Relaxed structures: Cu2HgGeTe4

The Cu and Ge atoms of Cu2HgGeTe4 were arranged in different patterns on the sites that they share. All patterns used one cell of 16 atoms with 6 of these sites, and the atoms and the lattice relaxed.

Cu2HgGeTe4 (C2), relaxed in r2SCAN (VASP):
{"group": "C2", "cell": {"a": 8.658, "b": 12.276, "c": 6.123, "beta": 134.98}, "sites": [["Cu", "2a", 0, 0.4998, 0], ["Cu", "2b", 0, 0.2499, 0.5], ["Ge", "2b", 0, 0.7501, 0.5], ["Hg", "2a", 0, 0.0001, 0], ["Te", "4c", 0.2263, 0.3707, 0.4626], ["Te", "4c", 0.2359, 0.6293, 0.0096]]}

Cu2HgGeTe4 (C2), relaxed in PBEsol (VASP):
{"group": "C2", "cell": {"a": 8.589, "b": 12.184, "c": 6.075, "beta": 134.97}, "sites": [["Cu", "2a", 0, 0.4999, 0], ["Cu", "2b", 0, 0.25, 0.5], ["Ge", "2b", 0, 0.7499, 0.5], ["Hg", "2a", 0, 0, 0], ["Te", "4c", 0.2236, 0.3714, 0.4618], ["Te", "4c", 0.2381, 0.6287, 0.0146]]}

Cu2HgGeTe4 (Ama2), relaxed in PBEsol (VASP):
{"group": "Ama2", "cell": {"a": 8.634, "b": 8.632, "c": 12.127}, "sites": [["Cu", "4a", 0, 0, 0.9906], ["Cu", "4b", 0.25, 0.2523, 0.2505], ["Ge", "4a", 0, 0, 0.5108], ["Hg", "4b", 0.25, 0.2179, 0.7456], ["Te", "4b", 0.25, 0.0103, 0.3716], ["Te", "4b", 0.25, 0.4733, 0.3856], ["Te", "8c", 0.0193, 0.2282, 0.1227]]}

Cu2HgGeTe4 (Aem2), relaxed in PBEsol (VASP):
{"group": "Aem2", "cell": {"a": 8.617, "b": 8.711, "c": 12.048}, "sites": [["Cu", "4b", 0.5, 0, 0.0085], ["Cu", "4c", 0.2472, 0.25, 0.2494], ["Ge", "4a", 0, 0, 0.4916], ["Hg", "4c", 0.2743, 0.25, 0.752], ["Te", "4c", 0.01, 0.25, 0.1264], ["Te", "4c", 0.4727, 0.25, 0.1159], ["Te", "8d", 0.2645, 0.0208, 0.3781]]}
